Relaxed structures: InGaPSb

Films of InGaPSb with (11-20) faces were cut to different thicknesses. Each has the bulk's composition, and bare surfaces. Indices refer to the conventional cell of the ordered crystal (P3m1). The in-plane lattice was held at the bulk's, and all atoms relaxed.

InGaPSb (P3m1), relaxed in PBEsol (VASP):
{"group": "P3m1", "cell": {"a": 4.199, "c": 7.067}, "sites": [["Ga", "1c", "2/3", "1/3", 0.9774], ["In", "1a", 0, 0, 0.5299], ["P", "1a", 0, 0, 0.8891], ["Sb", "1c", "2/3", "1/3", 0.3534]]}

The (11-20) surface of InGaPSb (P3m1), 4.2 Å film, relaxed in PBEsol (VASP):
8
Lattice="7.0666 0 0 0 7.2726 0 0 0 15.0994" pbc="T T F"
Sb 4.658 5.894 5.942
P 0.939 3.787 6.67
Ga 6.966 5.797 7.187
In 3.339 3.916 7.386
In 3.339 0.279 7.714
Ga 6.966 2.161 7.913
P 0.939 0.151 8.43
Sb 4.658 2.257 9.158

The (11-20) surface of InGaPSb (P3m1), 6.3 Å film, relaxed in PBEsol (VASP):
12
Lattice="7.0666 0 0 0 7.2726 0 0 0 17.1989" pbc="T T F"
Sb 4.597 6.312 6.039
P 0.816 3.583 6.537
In 3.294 3.986 6.787
Ga 6.952 5.67 7.052
Sb 4.639 2.327 8.599
Ga 0.292 2.483 8.599
In 3.5 7.014 8.599
P 0.888 7.255 8.599
Ga 6.952 5.67 10.147
In 3.294 3.986 10.412
P 0.816 3.583 10.662
Sb 4.597 6.312 11.16

The (11-20) surface of InGaPSb (P3m1), 8.4 Å film, relaxed in PBEsol (VASP):
16
Lattice="7.0666 0 0 0 7.2726 0 0 0 19.2983" pbc="T T F"
Sb 4.614 6.199 5.844
P 0.815 3.646 6.753
In 3.29 4.053 6.98
Ga 6.851 5.709 7.171
In 3.446 7.131 8.258
P 0.876 0.008 8.588
Sb 4.603 2.349 8.726
Ga 0.241 2.42 8.693
Sb 4.603 5.985 10.572
Ga 0.241 6.056 10.605
P 0.876 3.644 10.711
In 3.446 3.494 11.04
Ga 6.851 2.073 12.127
In 3.29 0.417 12.318
P 0.815 0.009 12.545
Sb 4.614 2.563 13.454
